Magnetic moments of CaFe2O4 (Pnma)

The starting structure is Materials Project mp-20547.

VASP relaxed the atoms and the lattice in PBE+U, with PBE PAW potentials (O, Ca_pv, Fe_pv), a 520 eV cutoff, Gaussian smearing of 0.05 eV, U = 5.3 eV on Fe d and 3×8×2 k-points along the computed cell's own vectors. r2SCAN was run once at that geometry, with no U, from the same starting spins. The spins are collinear and spin–orbit coupling is left out, so no moment has an orbital part. An atom's moment is the part within a sphere round it, so the atoms' moments needn't add up to the cell's. In a test, such moments on V to Ni lay typically 0.2 to 0.4 μB from measured ordered moments. In a test, a search of spin orders like the one below ended with antiparallel spins for three in four known antiferromagnets, and with parallel ones for seven in eight ferromagnets.

Computing times, on virtual CPUs of a shared Intel Xeon server
Method | k-points | Work | Runs | Total CPU time
PBE+U (VASP) | 3×8×2 | 1 cell of 28 atoms, relaxed | 6 | 3.9 h
r2SCAN (VASP) | 3×8×2 | 1 cell of 28 atoms, fixed geometry | 1 | 80 min
A total includes any relaxation, mostly from another method's geometry, and further runs for band edges, spin states, other properties or references, whose cells and meshes can differ.

The PBE+U formation energy is against the pure elements, each relaxed by the same method but with no U on Fe. It includes the fitted corrections of Wang et al. (2021) that the Materials Project uses: −0.687 eV for each O and −2.256 eV for each Fe. In a test on known compounds, such values lay typically 0.05 eV per atom from measured enthalpies, and over 0.18 in one case of ten. It doesn't show whether the crystal is stable against other compounds.

The crystal is orthorhombic (Pnma). Its 28-atom cell in extended XYZ format, in Å:
28
Lattice="9.3029 0 0 0 3.0468 0 0 0 10.8128" pbc="T T T"
O 3.886 0.762 6.192
O 5.417 2.285 4.62
O 8.537 0.762 10.027
O 0.766 2.285 0.786
O 4.88 0.762 2.349
O 4.423 2.285 8.464
O 0.228 0.762 3.058
O 9.075 2.285 7.755
O 1.103 0.762 5.664
O 8.2 2.285 5.149
O 5.755 0.762 10.555
O 3.548 2.285 0.257
O 2.729 2.285 3.633
O 6.574 0.762 7.179
O 1.922 0.762 9.04
O 7.381 2.285 1.773
Ca 6.912 2.285 9.157
Ca 2.391 0.762 1.656
Ca 2.261 2.285 7.063
Ca 7.042 0.762 3.75
Fe 8.532 0.762 6.543
Fe 5.422 2.285 1.137
Fe 3.881 0.762 9.676
Fe 0.771 2.285 4.269
Fe 0.608 2.285 9.589
Fe 8.695 0.762 1.224
Fe 5.259 2.285 6.631
Fe 4.044 0.762 4.182

Spin moments in μB, in the same order of atoms:
PBE+U: −0.07 0.07 −0.07 0.07 −0.10 0.10 −0.10 0.10 −0.07 0.07 −0.07 0.07 0.08 −0.08 −0.08 0.08 −0.02 0.02 −0.02 0.02 4.26 −4.26 4.26 −4.26 −4.26 4.26 −4.26 4.26
r2SCAN: −0.08 0.08 −0.08 0.08 −0.12 0.12 −0.12 0.12 −0.09 0.09 −0.09 0.09 0.10 −0.10 −0.10 0.10 −0.02 0.02 −0.02 0.02 4.06 −4.06 4.06 −4.06 −4.06 4.06 −4.06 4.06

Property | Method and value
Net spin moment of the 28-atom cell | PBE+U gives 0.00 μB, r2SCAN gives 0.00 μB
Formation energy | PBE+U gives −2.212 eV/atom
Volume | PBE+U gives 10.95 Å³ per atom

In PBE+U the state given has antiparallel spins that cancel, and a gap at the computed k-points. Its spins started with sizes of 5 μB on Fe. The crystal was first relaxed from a start with parallel spins, and two other patterns of signs were then tried at that geometry. The lower lay 83 meV per atom of Fe below the first state, so it was relaxed in its turn and is the one given. The first had parallel spins, with a net moment of 40.00 μB for this cell. An order that wasn't tried may lie lower. The relaxation kept the symmetry of the atoms and their starting spins. Any distortions of under 0.02 Å were then averaged out.

The measured lattice constant b is 3.017 Å (quoted by Stock et al., 2016), while PBE+U gives 3.047 Å. The measured lattice constant a is 9.23 Å (quoted by Stock et al., 2016), while PBE+U gives 9.303 Å. The measured lattice constant c is 10.689 Å (quoted by Stock et al., 2016), while PBE+U gives 10.813 Å. The measured formation enthalpy is −2.19 eV/atom at 298 K (quoted by Wang et al., 2021; it is an enthalpy at finite temperature), while PBE+U gives −2.212 eV/atom.